Relaxed structures: Ag3Cu5

Biaxial strain was applied to Ag3Cu5 in the (001) plane. Positive strain is tensile. The atoms and the rest of the lattice relaxed, so that the only stress is the imposed one.

Ag3Cu5 (P2/m), relaxed in r2SCAN (VASP):
{"group": "P2/m", "cell": {"a": 5.431, "b": 2.732, "c": 7.445, "beta": 90.97}, "sites": [["Ag", "1h", 0.5, 0.5, 0.5], ["Ag", "2m", 0.2386, 0, 0.7598], ["Cu", "1b", 0, 0.5, 0], ["Cu", "1e", 0.5, 0.5, 0], ["Cu", "1f", 0, 0.5, 0.5], ["Cu", "2m", 0.2495, 0, 0.2336]]}

Ag3Cu5 (P2/m), relaxed in PBEsol (VASP):
{"group": "P2/m", "cell": {"a": 5.38, "b": 2.706, "c": 7.412, "beta": 90.93}, "sites": [["Ag", "1h", 0.5, 0.5, 0.5], ["Ag", "2m", 0.2393, 0, 0.7594], ["Cu", "1b", 0, 0.5, 0], ["Cu", "1e", 0.5, 0.5, 0], ["Cu", "1f", 0, 0.5, 0.5], ["Cu", "2m", 0.2496, 0, 0.2356]]}

Ag3Cu5 (P2/m), -1.5% biaxial strain in the (001) plane, relaxed in r2SCAN (VASP):
{"group": "P2/m", "cell": {"a": 5.349, "b": 2.691, "c": 7.628, "beta": 91.21}, "sites": [["Ag", "1h", 0.5, 0.5, 0.5], ["Ag", "2m", 0.2382, 0, 0.7592], ["Cu", "1b", 0, 0.5, 0], ["Cu", "1e", 0.5, 0.5, 0], ["Cu", "1f", 0, 0.5, 0.5], ["Cu", "2m", 0.2516, 0, 0.2338]]}

Ag3Cu5 (P2/m), -1.5% biaxial strain in the (001) plane, relaxed in PBEsol (VASP):
{"group": "P2/m", "cell": {"a": 5.299, "b": 2.665, "c": 7.593, "beta": 91.09}, "sites": [["Ag", "1h", 0.5, 0.5, 0.5], ["Ag", "2m", 0.2393, 0, 0.7588], ["Cu", "1b", 0, 0.5, 0], ["Cu", "1e", 0.5, 0.5, 0], ["Cu", "1f", 0, 0.5, 0.5], ["Cu", "2m", 0.2512, 0, 0.2359]]}

Ag3Cu5 (P2/m), +1.5% biaxial strain in the (001) plane, relaxed in r2SCAN (VASP):
{"group": "P2/m", "cell": {"a": 5.512, "b": 2.773, "c": 7.29, "beta": 90.92}, "sites": [["Ag", "1h", 0.5, 0.5, 0.5], ["Ag", "2m", 0.2386, 0, 0.7605], ["Cu", "1b", 0, 0.5, 0], ["Cu", "1e", 0.5, 0.5, 0], ["Cu", "1f", 0, 0.5, 0.5], ["Cu", "2m", 0.2474, 0, 0.2338]]}

Ag3Cu5 (P2/m), +1.5% biaxial strain in the (001) plane, relaxed in PBEsol (VASP):
{"group": "P2/m", "cell": {"a": 5.461, "b": 2.746, "c": 7.254, "beta": 90.88}, "sites": [["Ag", "1h", 0.5, 0.5, 0.5], ["Ag", "2m", 0.2392, 0, 0.7599], ["Cu", "1b", 0, 0.5, 0], ["Cu", "1e", 0.5, 0.5, 0], ["Cu", "1f", 0, 0.5, 0.5], ["Cu", "2m", 0.248, 0, 0.2355]]}

Ag3Cu5 (P2/m), +3% biaxial strain in the (001) plane, relaxed in r2SCAN (VASP):
{"group": "P2/m", "cell": {"a": 5.594, "b": 2.814, "c": 7.096, "beta": 90.99}, "sites": [["Ag", "1h", 0.5, 0.5, 0.5], ["Ag", "2m", 0.2383, 0, 0.7611], ["Cu", "1b", 0, 0.5, 0], ["Cu", "1e", 0.5, 0.5, 0], ["Cu", "1f", 0, 0.5, 0.5], ["Cu", "2m", 0.2457, 0, 0.2336]]}

Ag3Cu5 (P2/m), +3% biaxial strain in the (001) plane, relaxed in PBEsol (VASP):
{"group": "P2/m", "cell": {"a": 5.541, "b": 2.787, "c": 7.072, "beta": 90.98}, "sites": [["Ag", "1h", 0.5, 0.5, 0.5], ["Ag", "2m", 0.2388, 0, 0.7604], ["Cu", "1b", 0, 0.5, 0], ["Cu", "1e", 0.5, 0.5, 0], ["Cu", "1f", 0, 0.5, 0.5], ["Cu", "2m", 0.2466, 0, 0.2352]]}

Ag3Cu5 (P2/m), +3% biaxial strain in the (001) plane, other dimensions held, relaxed in r2SCAN (VASP):
{"group": "P2/m", "cell": {"a": 5.594, "b": 2.814, "c": 7.445, "beta": 91.0}, "sites": [["Ag", "1h", 0.5, 0.5, 0.5], ["Ag", "2m", 0.2383, 0, 0.7605], ["Cu", "1b", 0, 0.5, 0], ["Cu", "1e", 0.5, 0.5, 0], ["Cu", "1f", 0, 0.5, 0.5], ["Cu", "2m", 0.2475, 0, 0.2322]]}

Ag3Cu5 (P2/m), +3% biaxial strain in the (001) plane, other dimensions held, relaxed in PBEsol (VASP):
{"group": "P2/m", "cell": {"a": 5.541, "b": 2.787, "c": 7.412, "beta": 90.95}, "sites": [["Ag", "1h", 0.5, 0.5, 0.5], ["Ag", "2m", 0.2388, 0, 0.7599], ["Cu", "1b", 0, 0.5, 0], ["Cu", "1e", 0.5, 0.5, 0], ["Cu", "1f", 0, 0.5, 0.5], ["Cu", "2m", 0.2485, 0, 0.2341]]}
